MgZnSbN3 (Cm)

MgZnSbN3 was modelled from Zn2PN3 (Cmc21) by replacing P by Sb, then making a 1 + 1 superlattice of Zn and Mg (001) planes.

VASP relaxed the cell in HSE06, with PBE PAW potentials (N, Mg, Zn, Sb_GW), a 520 eV cutoff, Gaussian smearing of 0.02 eV, 25% exact exchange screened at 0.2 1/Å, and energies, forces and stresses corrected to twice the k-points along each axis by r2SCAN's change. A copy was also relaxed with r2SCAN (VASP) and the machine-learned potential PET-OMat-S.

Computing times, on virtual CPUs of a shared Intel Xeon server
Method | k-points | One run
HSE06 (VASP) | 3×3×3 | 4.6 min on 12 CPUs
r2SCAN (VASP) | 5×5×5 | 3.9 min on 4 CPUs
revTPSS (VASP) | 5×5×5 | 7.9 min on 2 CPUs
TASK (VASP) | 5×5×5 | 7.2 min on 2 CPUs
PBE0 (VASP) | 3×3×3 | 4.3 min on 8 CPUs
PET-OMat-S | n/a | under 1 s on 1 CPU
One run is the wall time to compute the 12-atom cell from scratch, at fixed geometry with those k-points, plus any analysis of its bands, orbitals and charges, which differs between methods. Semilocal runs correct the energies, forces and stresses of HSE06 (VASP) for a coarse k-mesh, and a single run's time leaves them out.

Spin-orbit coupling is left out of the properties listed below, though the crystal holds Sb. The HSE06 k-mesh is coarse, which can put its gap about 0.05 eV off.

data_MgZnSbN3
_symmetry_space_group_name_H-M 'Cm'
_symmetry_Int_Tables_number 8
_cell_length_a 5.83
_cell_length_b 10.143
_cell_length_c 5.369
_cell_angle_alpha 90
_cell_angle_beta 90.22
_cell_angle_gamma 90
loop_
_atom_site_label
_atom_site_fract_x
_atom_site_fract_y
_atom_site_fract_z
N1 0.3463 0 0.1294
N2 0.6546 0 0.6305
N3 0.1723 0.1622 0.6155
N4 0.3265 0.3388 0.1177
Sb1 0.3246 0 0.5069
Sb2 0.676 0 0.0094
Mg1 0.1614 0.1712 0.0024
Zn1 0.339 0.328 0.497

At 0 K, PET-OMat-S finds no imaginary vibration in a supercell of 24 atoms.

Property | HSE06 | r2SCAN | PET-OMat-S
Band gap (eV) | 2.12 | 1.22 | n/a
Formation energy (eV/atom) | −0.172 | −0.297 | −0.160
Volume per atom (Å³) | 13.23 | 13.23 | 13.66
Bulk modulus (GPa) | n/a | n/a | 117

In HSE06 the gap is direct; the valence edge is mainly N p. PBE0 typically makes a semiconductor's gap 0.5 eV too wide. The hybrid PBE0 in the program VASP disagrees on the band gap, giving 2.79 eV.